Relaxed structures: Y2CN2O2

A uniaxial stress strained Y2CN2O2 along [0001]. Positive strain is tensile. The atoms and the rest of the lattice relaxed, so that the only stress is the imposed one.

Y2CN2O2 (P63/mmc), +0.75% uniaxial strain along [0001], relaxed in r2SCAN:
{"group": "P6_3/mmc", "cell": {"a": 3.699, "c": 16.49}, "sites": [["C", "2b", 0, 0, 0.25], ["N", "4e", 0, 0, 0.1755], ["O", "4f", "1/3", "2/3", 0.5516], ["Y", "4f", "1/3", "2/3", 0.0887]]}

Y2CN2O2 (P63/mmc), +0.75% uniaxial strain along [0001], relaxed in PBEsol:
{"group": "P6_3/mmc", "cell": {"a": 3.678, "c": 16.377}, "sites": [["C", "2b", 0, 0, 0.25], ["N", "4e", 0, 0, 0.1747], ["O", "4f", "1/3", "2/3", 0.5514], ["Y", "4f", "1/3", "2/3", 0.0885]]}

Y2CN2O2 (P63/mmc), +1.5% uniaxial strain along [0001], relaxed in r2SCAN:
{"group": "P6_3/mmc", "cell": {"a": 3.69, "c": 16.613}, "sites": [["C", "2b", 0, 0, 0.25], ["N", "4e", 0, 0, 0.176], ["O", "4f", "1/3", "2/3", 0.5515], ["Y", "4f", "1/3", "2/3", 0.0888]]}

Y2CN2O2 (P63/mmc), +1.5% uniaxial strain along [0001], relaxed in PBEsol:
{"group": "P6_3/mmc", "cell": {"a": 3.67, "c": 16.499}, "sites": [["C", "2b", 0, 0, 0.25], ["N", "4e", 0, 0, 0.1752], ["O", "4f", "1/3", "2/3", 0.5513], ["Y", "4f", "1/3", "2/3", 0.0886]]}

Y2CN2O2 (P63/mmc), +2.25% uniaxial strain along [0001], relaxed in r2SCAN:
{"group": "P6_3/mmc", "cell": {"a": 3.682, "c": 16.735}, "sites": [["C", "2b", 0, 0, 0.25], ["N", "4e", 0, 0, 0.1765], ["O", "4f", "1/3", "2/3", 0.5515], ["Y", "4f", "1/3", "2/3", 0.0889]]}

Y2CN2O2 (P63/mmc), +2.25% uniaxial strain along [0001], relaxed in PBEsol:
{"group": "P6_3/mmc", "cell": {"a": 3.662, "c": 16.621}, "sites": [["C", "2b", 0, 0, 0.25], ["N", "4e", 0, 0, 0.1757], ["O", "4f", "1/3", "2/3", 0.5512], ["Y", "4f", "1/3", "2/3", 0.0887]]}

Y2CN2O2 (P63/mmc), +2.25% uniaxial strain along [0001], other dimensions held, relaxed in r2SCAN:
{"group": "P6_3/mmc", "cell": {"a": 3.707, "c": 16.735}, "sites": [["C", "2b", 0, 0, 0.25], ["N", "4e", 0, 0, 0.1765], ["O", "4f", "1/3", "2/3", 0.5515], ["Y", "4f", "1/3", "2/3", 0.0887]]}

Y2CN2O2 (P63/mmc), +2.25% uniaxial strain along [0001], other dimensions held, relaxed in PBEsol:
{"group": "P6_3/mmc", "cell": {"a": 3.687, "c": 16.621}, "sites": [["C", "2b", 0, 0, 0.25], ["N", "4e", 0, 0, 0.1756], ["O", "4f", "1/3", "2/3", 0.5513], ["Y", "4f", "1/3", "2/3", 0.0884]]}
